ErLa2Mn6Si6 (I4/mmm)

The starting structure is that of NdLa2Mn6Si6 (I4/mmm), with Nd replaced by Er.

VASP relaxed the atoms and the lattice in PBE, with PBE PAW potentials (Si, Mn_pv, La, Er_3), a 520 eV cutoff, Gaussian smearing of 0.1 eV and 7×7×7 k-points along the computed cell's own vectors. The spins are collinear and spin–orbit coupling is left out, so no moment has an orbital part. An atom's moment is the part within a sphere round it, so the atoms' moments needn't add up to the cell's. In a test, such moments on V to Ni lay typically 0.2 to 0.4 μB from measured ordered moments. In a test, a search of spin orders like the one below ended with antiparallel spins for three in four known antiferromagnets, and with parallel ones for seven in eight ferromagnets.

Computing times, on virtual CPUs of a shared Intel Xeon server
Method | k-points | Work | Runs | Total CPU time
PBE (VASP) | 7×7×7 | 1 cell of 15 atoms, relaxed | 6 | 4.9 h
A total includes any relaxation, mostly from another method's geometry, and further runs for band edges, spin states, other properties or references, whose cells and meshes can differ.

The 4f electrons of Er are frozen in the core, as in Er³⁺, so no computed moment includes theirs. By Hund's rules the free ion has 9 μB, from spin and orbit together, and a crystal's field can lower that. The PBE formation energy is against the pure elements, each relaxed by the same method, and has no fitted corrections. In a test on known compounds, such values lay typically 0.05 eV per atom from measured enthalpies, and over 0.18 in one case of ten. It doesn't show whether the crystal is stable against other compounds.

The crystal is tetragonal, I4/mmm (No. 139), with a = 3.965 Å, c = 31.630 Å. These and the sites are of the conventional cell, and the computed one has 15 atoms.

Element | Site | Position | Spin moment in PBE, without the 4f electrons of Er (μB)
Si | 4e | 0, 0, 0.4611 | −0.08
Si | 4e | 0, 0, 0.2086 | 0.08
Si | 4e | 0, 0, 0.1217 | −0.08
Mn | 8g | 0, 1/2, 0.0799 | 1.96
Mn | 4d | 0, 1/2, 1/4 | −1.94
La | 4e | 0, 0, 0.3352 | 0.00
Er | 2a | 0, 0, 0 | −0.06

Property | Method and value
Net spin moment of the 15-atom cell, without the 4f electrons of Er | PBE gives 3.79 μB
Formation energy | PBE gives −0.562 eV/atom
Volume | PBE gives 16.58 Å³ per atom

In PBE the state given has antiparallel spins that don't cancel, and no gap or one of under 0.1 eV. Its spins started with sizes of 4 μB on Mn. The crystal was first relaxed from a start with parallel spins, and two other patterns of signs were then tried at that geometry. The lower lay 3 meV per atom of Mn below the first state, so it was relaxed in its turn and is the one given. The first had parallel spins, with a net moment of 10.59 μB for this cell. So small a difference leaves the true order open. The relaxation kept the symmetry of the atoms and their starting spins. Any distortions of under 0.02 Å were then averaged out.